TaNbSi2P2 (Pm)

TaNbSi2P2 was built from NbAsP (Cm; itself made from NbAs2 by substitution) by making a 1 + 1 superlattice of Nb and Ta (010) planes (on the ordered crystal's own axes), then replacing As by Si.

How was it computed?
We optimised the atoms and lattice with plane-wave PBEsol in our DFT code, keeping the symmetry. For comparison we relaxed it with r2SCAN (our DFT code) and the hybrid HISS (our DFT code).

Computing times, on virtual CPUs of a shared AMD EPYC server
Method | k-points | One run
PBEsol (our DFT code) | 9×4×4 | 64 s on 1 CPU
mBEEF (VASP) | 9×4×4 | not given
r2SCAN (our DFT code) | 9×4×4 | 69 s on 1 CPU
HSE06 (VASP) | 5×3×2 | not given
HISS (our DFT code) | 9×4×4 | 2.7 min on 4 CPUs
One run is the wall time to compute the 12-atom cell from scratch, at fixed geometry with those k-points, plus any analysis of its bands, orbitals and charges, which differs between methods.

The formation energy's elemental references include orthorhombic P. HISS tends to make a metal's bands too wide and its moments too large, so a GGA is often nearer to measurement. HISS is a doubly range-separated hybrid on PBE, with exact exchange only at middle range. The density of states is a broadened average over interpolated bands, and can be 20% or more from the value at the Fermi level itself. A review of the runs doubts the formation energy, bulk modulus and volume per atom, as the cell's symmetry or starting geometry may have kept it from a lower structure.

Where are the atoms?
data_TaNbSi2P2
_symmetry_space_group_name_H-M 'Pm'
_symmetry_Int_Tables_number 6
_cell_length_a 7.904
_cell_length_b 3.173
_cell_length_c 8.682
_cell_angle_alpha 90
_cell_angle_beta 116.51
_cell_angle_gamma 90
loop_
_atom_site_label
_atom_site_fract_x
_atom_site_fract_y
_atom_site_fract_z
P1 0.6364 0 0.1671
P2 0.1317 0.5 0.6662
P3 0.6864 0 0.6119
P4 0.19 0.5 0.1095
Si1 0.3913 0 0.8628
Si2 0.8953 0.5 0.3633
Si3 0.294 0 0.3719
Si4 0.7895 0.5 0.8721
Ta1 0.9502 0 0.1433
Nb1 0.4464 0.5 0.6432
Ta2 0.0422 0 0.844
Nb2 0.5467 0.5 0.3446

What is known of its stability?
At 0 K, PBEsol finds no imaginary vibration at the zone centre.

What does the calculation predict?
Property | Method and value
Formation energy (eV/atom) | PBEsol gives −0.417, r2SCAN gives −0.351
Volume per atom (Å³) | PBEsol gives 16.24, r2SCAN gives 16.63, HISS gives 16.25
Bulk modulus (GPa) | PBEsol gives 144, r2SCAN gives 137
Density of states within 0.4 eV of E_F (states/eV per atom) | PBEsol gives 0.45, r2SCAN gives 0.41, HISS gives 0.29

It has no band gap in PBEsol. It has none in HISS either. The machine-learned potential SevenNet-l3i5 has no result, as it relaxes the crystal to another structure.